CaDy2Cr2O7 (I4/mmm)

The starting structure is that of SrGd2Al2O7 (I4/mmm), with Gd replaced by Dy, Al replaced by Cr, and Sr replaced by Ca.

Method
VASP relaxed the atoms and the lattice in PBE+U, with PBE PAW potentials (O, Ca_pv, Cr_pv, Dy_3), a 520 eV cutoff, Gaussian smearing of 0.05 eV, U = 3.7 eV on Cr d and 4×4×4 k-points along the computed cell's own vectors. r2SCAN was run once at that geometry, with no U, from the same starting spins. Its potential for Cr has the 3p shell in the core. The spins are collinear and spin–orbit coupling is left out, so no moment has an orbital part. An atom's moment is the part within a sphere round it, so the atoms' moments needn't add up to the cell's. In a test, such moments on V to Ni lay typically 0.2 to 0.4 μB from measured ordered moments. In a test, a search of spin orders like the one below ended with antiparallel spins for three in four known antiferromagnets, and with parallel ones for seven in eight ferromagnets.

Computing times, on virtual CPUs of a shared server
Method | k-points | Work | Runs | Total CPU time
PBE+U (VASP) | 4×4×4 | 1 cell of 24 atoms, relaxed | 8 | 2.6 h
r2SCAN (VASP) | 4×4×4 | 1 cell of 24 atoms, fixed geometry | 1 | 46 min
A total includes any relaxation, mostly from another method's geometry, and further runs for band edges, spin states, other properties or references, whose cells and meshes can differ.

A machine-learned potential finds that the relaxed structure, once disturbed, distorts and gains about 83 meV per atom or more. The 4f electrons of Dy are frozen in the core, as in Dy³⁺, so no computed moment includes theirs. By Hund's rules the free ion has 10 μB, from spin and orbit together, and a crystal's field can lower that. The PBE+U formation energy is against the pure elements, each relaxed by the same method but with no U on Cr. It includes the fitted corrections of Wang et al. (2021) that the Materials Project uses: −0.687 eV for each O and −1.999 eV for each Cr. In a test on known compounds, such values lay typically 0.05 eV per atom from measured enthalpies, and over 0.18 in one case of ten. It doesn't show whether the crystal is stable against other compounds.

Structure
The crystal is tetragonal (I4/mmm). Its 24-atom cell in extended XYZ format, in Å:
24
Lattice="3.8607 3.8607 0 -3.8607 3.8607 0 -1.9304 1.9304 9.743" pbc="T T T"
O -1.93 7.721 7.63
O -3.861 5.791 7.63
O 0 1.93 2.113
O 1.93 3.861 2.113
O -1.93 5.791 5.698
O 0 3.861 4.045
O 0 0 0
O -1.93 3.861 7.63
O 0 5.791 7.63
O 0 5.791 2.113
O -1.93 3.861 2.113
O -1.93 1.93 5.698
O -3.861 3.861 4.045
O 0 3.861 0
Ca 1.93 1.93 0
Ca -1.93 1.93 0
Cr 0 3.861 1.967
Cr -1.93 5.791 7.776
Cr -3.861 3.861 1.967
Cr -1.93 1.93 7.776
Dy -1.93 5.791 3.525
Dy 0 3.861 6.218
Dy -1.93 1.93 3.525
Dy -3.861 3.861 6.218

Spin moments in μB, without the 4f electrons of Dy, in the same order of atoms:
PBE+U: 0.00 0.00 0.00 0.00 0.02 −0.02 0.00 0.00 0.00 0.00 0.00 −0.02 0.02 0.00 0.00 0.00 2.84 −2.84 −2.84 2.84 0.00 0.00 0.00 0.00
r2SCAN: 0.00 0.00 0.00 0.00 0.01 −0.01 0.00 0.00 0.00 0.00 0.00 −0.01 0.01 0.00 0.00 0.00 2.73 −2.73 −2.73 2.73 0.00 0.00 0.00 0.00

Results
Net spin moment of the 24-atom cell, without the 4f electrons of Dy: PBE+U gives 0.00 μB, r2SCAN gives 0.00 μB
Formation energy: PBE+U gives −3.134 eV/atom
Volume: PBE+U gives 12.10 Å³ per atom

In PBE+U the state given has antiparallel spins that cancel, and a gap at the computed k-points. Its spins started with sizes of 4 μB on Cr. The cell was doubled to hold this order. The crystal was first relaxed from a start with parallel spins, and two other patterns of signs were then tried at that geometry. The lower lay 73 meV per atom of Cr below the first state, so it was relaxed in its turn and is the one given. The first had parallel spins, with a net moment of 12.00 μB for this cell. An order that wasn't tried may lie lower. The relaxation kept the symmetry of the atoms and their starting spins. Any distortions of under 0.02 Å were then averaged out.